Relaxed structures: Bi2SbAsSe3Te3

Biaxial strain was applied to a sheet of Bi2SbAsSe3Te3 in its plane. Positive strain is tensile. Only the atoms relaxed in the strained cells.

A sheet of Bi2SbAsSe3Te3, -2% biaxial strain in its plane, relaxed in PBEsol:
10
Lattice="6.9902 0 0 0 4.0232 0 0 0 20.3387" pbc="T T F"
Te 4.714 0 6.433
Se 1.126 2.012 6.648
Bi 2.32 0 8.207
Bi 5.838 2.012 8.372
Te 3.427 2.012 10.449
Te 0.074 0 10.535
Sb 4.672 0 12.4
As 1.118 2.012 12.475
Se 2.176 0 13.792
Se 5.99 2.012 13.865

A sheet of Bi2SbAsSe3Te3, -1% biaxial strain in its plane, relaxed in PBEsol:
10
Lattice="7.0615 0 0 0 4.0643 0 0 0 20.3387" pbc="T T F"
Te 4.757 0 6.466
Se 1.141 2.032 6.688
Bi 2.343 0 8.231
Bi 5.898 2.032 8.383
Te 3.469 2.032 10.45
Te 0.07 0 10.531
Sb 4.723 0 12.388
As 1.128 2.032 12.456
Se 2.191 0 13.755
Se 6.058 2.032 13.83

A sheet of Bi2SbAsSe3Te3, +1% biaxial strain in its plane, relaxed in PBEsol:
10
Lattice="7.2041 0 0 0 4.1464 0 0 0 20.3387" pbc="T T F"
Te 4.843 0 6.532
Se 1.171 2.073 6.765
Bi 2.389 0 8.27
Bi 6.018 2.073 8.408
Te 0.059 0 10.522
Te 3.554 2.073 10.451
Sb 4.827 0 12.355
As 1.143 2.073 12.429
Se 2.219 0 13.684
Se 6.194 2.073 13.762

A sheet of Bi2SbAsSe3Te3, +2% biaxial strain in its plane, relaxed in PBEsol:
10
Lattice="7.2755 0 0 0 4.1875 0 0 0 20.3387" pbc="T T F"
Te 4.885 0 6.564
Se 1.188 2.094 6.805
Bi 2.415 0 8.288
Bi 6.078 2.094 8.421
Te 0.051 0 10.516
Te 3.6 2.094 10.452
Sb 4.884 0 12.338
As 1.149 2.094 12.417
Se 2.228 0 13.648
Se 6.263 2.094 13.729
